Relaxed structures: Al2AsSb

In Al2AsSb, a fraction x of the As atoms was replaced by P. Every composition used one cell of 16 atoms with 4 of these sites, and the atoms and the lattice relaxed.

Al2AsSb (R-3m), relaxed in r2SCAN (VASP):
{"group": "R-3m", "cell": {"a": 3.812, "c": 19.82}, "sites": [["Al", "6c", 0, 0, 0.26], ["As", "3a", 0, 0, 0], ["Sb", "3b", 0, 0, 0.5]]}

Al2AsSb (R-3m), relaxed in PBEsol (VASP):
{"group": "R-3m", "cell": {"a": 3.785, "c": 19.865}, "sites": [["Al", "6c", 0, 0, 0.2601], ["As", "3a", 0, 0, 0], ["Sb", "3b", 0, 0, 0.5]]}

Al8As3PSb4 (R-3m), relaxed in PBEsol (VASP):
{"group": "R-3m", "cell": {"a": 7.51, "c": 19.874}, "sites": [["Al", "6c", 0, 0, 0.2599], ["Al", "18h", 0.0066, 0.5033, 0.7383], ["As", "9e", 0, 0.5, 0], ["P", "3a", 0, 0, 0], ["Sb", "3b", 0, 0, 0.5], ["Sb", "9d", 0, 0.5, 0.5]]}

Al4AsPSb2 (P2/m), relaxed in r2SCAN (VASP):
{"group": "P2/m", "cell": {"a": 6.503, "b": 3.751, "c": 6.951, "beta": 108.12}, "sites": [["Al", "2m", 0.2686, 0, 0.7882], ["Al", "2n", 0.2449, 0.5, 0.2164], ["As", "1a", 0, 0, 0], ["P", "1e", 0.5, 0.5, 0], ["Sb", "1f", 0, 0.5, 0.5], ["Sb", "1g", 0.5, 0, 0.5]]}

Al4AsPSb2 (P2/m), relaxed in PBEsol (VASP):
{"group": "P2/m", "cell": {"a": 6.463, "b": 3.723, "c": 6.96, "beta": 107.94}, "sites": [["Al", "2m", 0.2695, 0, 0.7891], ["Al", "2n", 0.2451, 0.5, 0.2158], ["As", "1a", 0, 0, 0], ["P", "1e", 0.5, 0.5, 0], ["Sb", "1f", 0, 0.5, 0.5], ["Sb", "1g", 0.5, 0, 0.5]]}

Al8AsP3Sb4 (R-3m), relaxed in PBEsol (VASP):
{"group": "R-3m", "cell": {"a": 7.404, "c": 19.834}, "sites": [["Al", "6c", 0, 0, 0.2357], ["Al", "18h", 0.0063, 0.5032, 0.7628], ["As", "3b", 0, 0, 0.5], ["P", "9d", 0, 0.5, 0.5], ["Sb", "3a", 0, 0, 0], ["Sb", "9e", 0, 0.5, 0]]}

Al2PSb (R-3m), relaxed in r2SCAN (VASP):
{"group": "R-3m", "cell": {"a": 3.705, "c": 19.713}, "sites": [["Al", "6c", 0, 0, 0.2636], ["P", "3a", 0, 0, 0], ["Sb", "3b", 0, 0, 0.5]]}
